Relaxed structures: ZrTi2N4

The amount of Sb in ZrTi2N4 was varied, by putting it in place of one Ti atom in cells of 28 and 14 atoms. In each cell the atoms and the lattice relaxed.

ZrTi2N4 (Cmcm), relaxed in HSE12s:
{"group": "Cmcm", "cell": {"a": 2.961, "b": 9.709, "c": 9.896}, "sites": [["N", "4a", 0, 0, 0], ["N", "4c", 0, 0.4575, 0.75], ["N", "8f", 0, 0.2679, 0.1168], ["Ti", "8f", 0, 0.3675, 0.5692], ["Zr", "4c", 0, 0.1131, 0.75]]}

Sb substituting for Ti in ZrTi2N4 (Cmcm), 12.5% Sb, relaxed in r2SCAN:
28
Lattice="1.4957 4.9248 -0.0008 -5.991 0.0025 -0.0027 2.9999 -0.0043 10.0118" pbc="T T T"
Sb -3.007 3.599 0.725
Ti -0.027 3.568 0.696
N -4.525 2.208 1.181
N -1.469 2.219 1.195
N -3.003 4.541 2.513
N 0.014 4.503 2.495
Zr -2.975 1.125 2.598
Zr 0 1.195 2.605
N -1.501 2.299 3.86
N 1.514 2.294 3.858
Ti 0.009 3.696 4.331
Ti -2.989 3.643 4.365
N -2.987 0.042 4.972
N 0.007 0.048 4.976
Ti -1.479 1.334 5.687
Ti 1.497 1.326 5.671
N -2.992 2.689 6.189
N 0.008 2.684 6.2
N -1.484 0.427 7.485
N 1.493 0.426 7.493
Zr -1.495 3.807 7.492
Zr 1.506 3.773 7.519
N 3.006 2.6 8.826
N -0.003 2.667 8.874
Ti -1.564 1.28 9.211
Ti 1.505 1.188 9.263
N -1.514 4.881 9.91
N 1.525 4.856 9.931

Sb substituting for Ti in ZrTi2N4 (Cmcm), 12.5% Sb, relaxed in PBEsol:
28
Lattice="1.4888 4.8971 0.0025 -5.9631 0.0024 -0.0027 2.9861 0.0024 9.9482" pbc="T T T"
Ti -0.027 3.547 0.683
Sb -2.994 3.571 0.732
N -4.509 2.175 1.185
N -1.457 2.19 1.199
N -2.991 4.515 2.515
N 0.014 4.467 2.479
Zr -2.961 1.122 2.598
Zr -0.001 1.195 2.599
N -1.495 2.3 3.832
N 1.507 2.297 3.829
Ti -2.976 3.635 4.342
Ti 0.01 3.681 4.307
N -2.974 0.055 4.936
N 0.006 0.058 4.944
Ti 1.492 1.332 5.64
Ti -1.473 1.338 5.652
N -2.978 2.675 6.166
N 0.007 2.673 6.174
N -1.478 0.438 7.431
N 1.487 0.438 7.439
Zr -1.49 3.791 7.452
Zr 1.499 3.763 7.477
N 2.99 2.586 8.761
N -0.004 2.653 8.81
Ti 1.506 1.193 9.201
Ti -1.547 1.269 9.153
N -1.513 4.848 9.833
N 1.52 4.826 9.849

Sb substituting for Ti in ZrTi2N4 (Cmcm), 12.5% Sb, relaxed in r2SCAN+D3(BJ):
28
Lattice="1.4912 4.9075 0 -5.9727 0.0024 -0.0025 2.9905 -0.0024 9.9696" pbc="T T T"
Sb -2.997 3.585 0.723
Ti -0.025 3.565 0.693
N -4.509 2.198 1.177
N -1.466 2.209 1.189
N -2.994 4.521 2.505
N 0.013 4.482 2.484
Zr -2.967 1.12 2.587
Zr -0.001 1.19 2.588
N -1.496 2.29 3.841
N 1.508 2.286 3.839
Ti -2.982 3.632 4.347
Ti 0.008 3.678 4.315
N -2.979 0.041 4.953
N 0.006 0.045 4.958
Ti -1.478 1.328 5.663
Ti 1.491 1.322 5.651
N -2.983 2.679 6.165
N 0.007 2.675 6.175
N -1.48 0.43 7.454
N 1.49 0.429 7.461
Zr -1.491 3.794 7.46
Zr 1.501 3.765 7.485
N 2.995 2.595 8.788
N -0.003 2.662 8.834
Ti 1.506 1.196 9.226
Ti -1.553 1.278 9.178
N 1.519 4.844 9.893
N -1.51 4.867 9.876

Sb substituting for Ti in ZrTi2N4 (Cmcm), 12.5% Sb, relaxed in HSE06:
28
Lattice="1.4896 4.9029 -0.0026 -5.9638 0.0017 -0.0025 2.9861 -0.0074 9.96" pbc="T T T"
Ti -0.026 3.54 0.691
Sb -2.992 3.581 0.72
N -4.506 2.199 1.174
N -1.46 2.21 1.189
N -2.988 4.517 2.496
N 0.013 4.48 2.48
Zr -2.961 1.12 2.589
Zr 0 1.185 2.599
N -1.495 2.288 3.843
N 1.509 2.282 3.841
Ti -2.976 3.629 4.343
Ti 0.006 3.682 4.306
N -2.974 0.044 4.944
N 0.006 0.051 4.946
Ti 1.489 1.324 5.639
Ti -1.472 1.327 5.653
N -2.979 2.68 6.155
N 0.008 2.673 6.166
N -1.478 0.425 7.447
N 1.487 0.423 7.456
Zr -1.487 3.787 7.454
Zr 1.499 3.756 7.481
N -0.002 2.648 8.832
N 2.993 2.58 8.786
Ti 1.497 1.177 9.211
Ti -1.556 1.266 9.164
N 1.52 4.828 9.872
N -1.506 4.851 9.851

Sb substituting for Ti in ZrTi2N4 (Cmcm), 12.5% Sb, relaxed in HSE12s:
28
Lattice="1.4855 4.8896 -0.0022 -5.9483 0.0019 -0.0021 2.9777 -0.0066 9.9277" pbc="T T T"
Ti -0.022 3.546 0.688
Sb -2.983 3.57 0.718
N -4.491 2.196 1.166
N -1.459 2.206 1.176
N -2.98 4.502 2.486
N 0.012 4.467 2.471
Zr -2.955 1.114 2.576
Zr -0.001 1.178 2.582
N -1.491 2.278 3.831
N 1.502 2.274 3.83
Ti -2.972 3.614 4.328
Ti 0.006 3.661 4.296
N -2.968 0.041 4.93
N 0.006 0.045 4.934
Ti -1.475 1.322 5.637
Ti 1.483 1.313 5.624
N -2.97 2.671 6.13
N 0.006 2.666 6.14
N -1.475 0.426 7.426
N 1.484 0.425 7.433
Zr -1.485 3.778 7.429
Zr 1.495 3.75 7.452
N -0.002 2.643 8.804
N 2.983 2.579 8.762
Ti -1.543 1.264 9.142
Ti 1.499 1.191 9.186
N -1.502 4.842 9.829
N 1.512 4.821 9.849

Sb substituting for Ti in ZrTi2N4 (Cmcm), 25% Sb, relaxed in r2SCAN:
14
Lattice="-3.0123 0 0 -1.5062 4.9585 -0.0022 0 0.0044 -10.0625" pbc="T T T"
Sb -3.012 3.605 -9.342
N -1.506 2.196 -8.862
N -3.012 4.571 -7.541
Zr -3.012 1.191 -7.361
N -1.506 2.316 -6.155
Ti -3.012 3.716 -5.648
N -3.012 0.077 -5.079
Ti -1.506 1.35 -4.369
N -3.012 2.735 -3.838
N -1.506 0.429 -2.548
Zr -1.506 3.806 -2.526
N -3.012 2.658 -1.164
Ti -1.506 1.23 -0.851
N -1.506 4.859 -0.138

Sb substituting for Ti in ZrTi2N4 (Cmcm), 25% Sb, relaxed in PBEsol:
14
Lattice="-2.9992 0 0 -1.4996 4.9331 0.0041 0 -0.0083 -10.0098" pbc="T T T"
Sb -2.999 3.565 -9.285
N -1.5 2.138 -8.802
N -2.999 4.532 -7.484
Zr -2.999 1.181 -7.296
N -1.5 2.316 -6.12
Ti -2.999 3.697 -5.612
N -2.999 0.083 -5.055
Ti -1.5 1.351 -4.34
N -2.999 2.713 -3.802
N -1.5 0.429 -2.547
Zr -1.5 3.788 -2.508
N -2.999 2.636 -1.167
Ti -1.5 1.218 -0.853
N -1.5 4.828 -0.166

Sb substituting for Ti in ZrTi2N4 (Cmcm), 25% Sb, relaxed in r2SCAN+D3(BJ):
14
Lattice="-3.0028 0 0 -1.5014 4.9406 -0.0007 0 0.0015 -10.0193" pbc="T T T"
Sb -3.003 3.59 -9.301
N -1.501 2.183 -8.824
N -3.003 4.547 -7.506
Zr -3.003 1.183 -7.332
N -1.501 2.305 -6.132
Ti -3.003 3.698 -5.624
N -3.003 0.072 -5.054
Ti -1.501 1.342 -4.348
N -3.003 2.721 -3.82
N -1.501 0.43 -2.537
Zr -1.501 3.793 -2.518
N -3.003 2.652 -1.16
Ti -1.501 1.23 -0.843
N -1.501 4.847 -0.13

Sb substituting for Ti in ZrTi2N4 (Cmcm), 25% Sb, relaxed in HSE06:
14
Lattice="-2.9982 0 0 -1.4991 4.9337 -0.0052 0 0.0107 -10.0114" pbc="T T T"
Sb -2.998 3.589 -9.296
N -1.499 2.19 -8.818
N -2.998 4.551 -7.509
Zr -2.998 1.191 -7.319
N -1.499 2.31 -6.124
Ti -2.998 3.704 -5.621
N -2.998 0.085 -5.058
Ti -1.499 1.347 -4.35
N -2.998 2.728 -3.822
N -1.499 0.433 -2.534
Zr -1.499 3.788 -2.511
N -2.998 2.639 -1.155
Ti -1.499 1.221 -0.847
N -1.499 4.829 -0.147

Sb substituting for Ti in ZrTi2N4 (Cmcm), 25% Sb, relaxed in HSE12s:
14
Lattice="-2.9893 0 0 -1.4947 4.9195 -0.0057 0 0.0116 -9.9766" pbc="T T T"
Sb -2.989 3.583 -9.265
N -1.495 2.194 -8.794
N -2.989 4.536 -7.487
Zr -2.989 1.185 -7.3
N -1.495 2.3 -6.104
Ti -2.989 3.687 -5.605
N -2.989 0.081 -5.039
Ti -1.495 1.338 -4.332
N -2.989 2.719 -3.814
N -1.495 0.433 -2.522
Zr -1.495 3.778 -2.505
N -2.989 2.635 -1.148
Ti -1.495 1.224 -0.837
N -1.495 4.819 -0.136
